Relaxed structures: La3Ni2Ge2

In La3Ni2Ge2, every Ni atom was replaced by Fe, Pd or Pt. Each began in the structure of La3Ni2Ge2, and the atoms and the lattice relaxed within its symmetry.

La3Ni2Ge2 (Immm), relaxed in PBEsol (our DFT code):
{"group": "Immm", "cell": {"a": 4.258, "b": 4.288, "c": 17.451}, "sites": [["Ge", "4j", 0, 0.5, 0.1354], ["La", "2a", 0, 0, 0], ["La", "4j", 0, 0.5, 0.3218], ["Ni", "4i", 0, 0, 0.4319]]}

La3Ni2Ge2 (Immm), relaxed in optPBE-vdW (VASP):
{"group": "Immm", "cell": {"a": 4.346, "b": 4.354, "c": 17.793}, "sites": [["Ge", "4j", 0, 0.5, 0.363], ["La", "2a", 0, 0, 0], ["La", "4j", 0, 0.5, 0.1775], ["Ni", "4i", 0, 0, 0.432]]}

La3Ni2Ge2 (Immm), relaxed in r2SCAN+rVV10 (our DFT code):
{"group": "Immm", "cell": {"a": 4.298, "b": 4.337, "c": 17.548}, "sites": [["Ge", "4j", 0, 0.5, 0.1355], ["La", "2a", 0, 0, 0], ["La", "4j", 0, 0.5, 0.3228], ["Ni", "4i", 0, 0, 0.4322]]}

La3Ni2Ge2 (Immm), relaxed in HSE06 (our DFT code):
{"group": "Immm", "cell": {"a": 4.262, "b": 4.407, "c": 17.675}, "sites": [["Ge", "4j", 0, 0.5, 0.3653], ["La", "2a", 0, 0, 0], ["La", "4j", 0, 0.5, 0.177], ["Ni", "4i", 0, 0, 0.4282]]}

La3Ni2Ge2 (Immm), relaxed in HSE03+SOC (our DFT code):
{"group": "Immm", "cell": {"a": 4.275, "b": 4.391, "c": 17.694}, "sites": [["Ge", "4j", 0, 0.5, 0.3651], ["La", "2a", 0, 0, 0], ["La", "4j", 0, 0.5, 0.1772], ["Ni", "4i", 0, 0, 0.4289]]}

La3Fe2Ge2 (Immm), relaxed in PBEsol (our DFT code):
{"group": "Immm", "cell": {"a": 4.202, "b": 4.414, "c": 16.922}, "sites": [["Fe", "4i", 0, 0, 0.4402], ["Ge", "4j", 0, 0.5, 0.1299], ["La", "2a", 0, 0, 0], ["La", "4j", 0, 0.5, 0.321]]}

La3Fe2Ge2 (Immm), relaxed in r2SCAN+rVV10 (our DFT code):
{"group": "Immm", "cell": {"a": 4.238, "b": 4.488, "c": 16.95}, "sites": [["Fe", "4i", 0, 0, 0.4408], ["Ge", "4j", 0, 0.5, 0.1292], ["La", "2a", 0, 0, 0], ["La", "4j", 0, 0.5, 0.3211]]}

La3Fe2Ge2 (Immm), relaxed in HSE06 (our DFT code):
{"group": "Immm", "cell": {"a": 4.271, "b": 4.472, "c": 16.997}, "sites": [["Fe", "4i", 0, 0, 0.4419], ["Ge", "4j", 0, 0.5, 0.128], ["La", "2a", 0, 0, 0], ["La", "4j", 0, 0.5, 0.3235]]}

La3Fe2Ge2 (Immm), relaxed in HSE03+SOC (our DFT code):
{"group": "Immm", "cell": {"a": 4.273, "b": 4.468, "c": 17.046}, "sites": [["Fe", "4i", 0, 0, 0.4417], ["Ge", "4j", 0, 0.5, 0.1286], ["La", "2a", 0, 0, 0], ["La", "4j", 0, 0.5, 0.3232]]}

La3Pd2Ge2 (Immm), relaxed in PBEsol (our DFT code):
{"group": "Immm", "cell": {"a": 4.224, "b": 4.429, "c": 18.303}, "sites": [["Ge", "4j", 0, 0.5, 0.3576], ["La", "2a", 0, 0, 0], ["La", "4j", 0, 0.5, 0.1824], ["Pd", "4i", 0, 0, 0.4282]]}

La3Pd2Ge2 (Immm), relaxed in r2SCAN+rVV10 (our DFT code):
{"group": "Immm", "cell": {"a": 4.281, "b": 4.475, "c": 18.359}, "sites": [["Ge", "4j", 0, 0.5, 0.3575], ["La", "2a", 0, 0, 0], ["La", "4j", 0, 0.5, 0.1812], ["Pd", "4i", 0, 0, 0.4281]]}

La3Pd2Ge2 (Immm), relaxed in HSE06 (our DFT code):
{"group": "Immm", "cell": {"a": 4.288, "b": 4.521, "c": 18.418}, "sites": [["Ge", "4j", 0, 0.5, 0.3581], ["La", "2a", 0, 0, 0], ["La", "4j", 0, 0.5, 0.181], ["Pd", "4i", 0, 0, 0.4271]]}

La3Pd2Ge2 (Immm), relaxed in HSE03+SOC (our DFT code):
{"group": "Immm", "cell": {"a": 4.293, "b": 4.509, "c": 18.458}, "sites": [["Ge", "4j", 0, 0.5, 0.3579], ["La", "2a", 0, 0, 0], ["La", "4j", 0, 0.5, 0.1811], ["Pd", "4i", 0, 0, 0.4274]]}

La3Pt2Ge2 (Immm), relaxed in PBEsol (our DFT code):
{"group": "Immm", "cell": {"a": 4.263, "b": 4.352, "c": 18.51}, "sites": [["Ge", "4j", 0, 0.5, 0.3569], ["La", "2a", 0, 0, 0], ["La", "4j", 0, 0.5, 0.1812], ["Pt", "4i", 0, 0, 0.4291]]}

La3Pt2Ge2 (Immm), relaxed in optPBE-vdW (VASP):
{"group": "Immm", "cell": {"a": 4.332, "b": 4.424, "c": 18.863}, "sites": [["Ge", "4j", 0, 0.5, 0.3549], ["La", "2a", 0, 0, 0], ["La", "4j", 0, 0.5, 0.1804], ["Pt", "4i", 0, 0, 0.4293]]}

La3Pt2Ge2 (Immm), relaxed in r2SCAN+rVV10 (our DFT code):
{"group": "Immm", "cell": {"a": 4.314, "b": 4.389, "c": 18.561}, "sites": [["Ge", "4j", 0, 0.5, 0.3572], ["La", "2a", 0, 0, 0], ["La", "4j", 0, 0.5, 0.1804], ["Pt", "4i", 0, 0, 0.429]]}

La3Pt2Ge2 (Immm), relaxed in HSE06 (our DFT code):
{"group": "Immm", "cell": {"a": 4.312, "b": 4.377, "c": 18.847}, "sites": [["Ge", "4j", 0, 0.5, 0.3571], ["La", "2a", 0, 0, 0], ["La", "4j", 0, 0.5, 0.1791], ["Pt", "4i", 0, 0, 0.4298]]}

La3Pt2Ge2 (Immm), relaxed in HSE03+SOC (our DFT code):
{"group": "Immm", "cell": {"a": 4.33, "b": 4.372, "c": 18.779}, "sites": [["Ge", "4j", 0, 0.5, 0.3575], ["La", "2a", 0, 0, 0], ["La", "4j", 0, 0.5, 0.1794], ["Pt", "4i", 0, 0, 0.4297]]}

La3Pt2Ge2 (Immm), held on the lattice of La3Ni2Ge2, relaxed in r2SCAN (our DFT code):
{"group": "Immm", "cell": {"a": 4.318, "b": 4.356, "c": 17.644}, "sites": [["Ge", "4j", 0, 0.5, 0.144], ["La", "2a", 0, 0, 0], ["La", "4j", 0, 0.5, 0.3172], ["Pt", "4i", 0, 0, 0.427]]}

La3Pt2Ge2 (Immm), held on the lattice of La3Ni2Ge2, relaxed in PBEsol (our DFT code):
{"group": "Immm", "cell": {"a": 4.258, "b": 4.288, "c": 17.451}, "sites": [["Ge", "4j", 0, 0.5, 0.1445], ["La", "2a", 0, 0, 0], ["La", "4j", 0, 0.5, 0.3161], ["Pt", "4i", 0, 0, 0.4271]]}

La3Pt2Ge2 (Immm), held on the lattice of La3Ni2Ge2, relaxed in r2SCAN+rVV10 (our DFT code):
{"group": "Immm", "cell": {"a": 4.298, "b": 4.338, "c": 17.549}, "sites": [["Ge", "4j", 0, 0.5, 0.144], ["La", "2a", 0, 0, 0], ["La", "4j", 0, 0.5, 0.3168], ["Pt", "4i", 0, 0, 0.4271]]}

La3Pt2Ge2 (Immm), held on the lattice of La3Ni2Ge2, relaxed in HSE06 (our DFT code):
{"group": "Immm", "cell": {"a": 4.264, "b": 4.41, "c": 17.662}, "sites": [["Ge", "4j", 0, 0.5, 0.3571], ["La", "2a", 0, 0, 0], ["La", "4j", 0, 0.5, 0.183], ["Pt", "4i", 0, 0, 0.4268]]}

La3Pt2Ge2 (Immm), held on the lattice of La3Ni2Ge2, relaxed in HSE03+SOC (our DFT code):
{"group": "Immm", "cell": {"a": 4.275, "b": 4.392, "c": 17.69}, "sites": [["Ge", "4j", 0, 0.5, 0.3573], ["La", "2a", 0, 0, 0], ["La", "4j", 0, 0.5, 0.183], ["Pt", "4i", 0, 0, 0.4271]]}
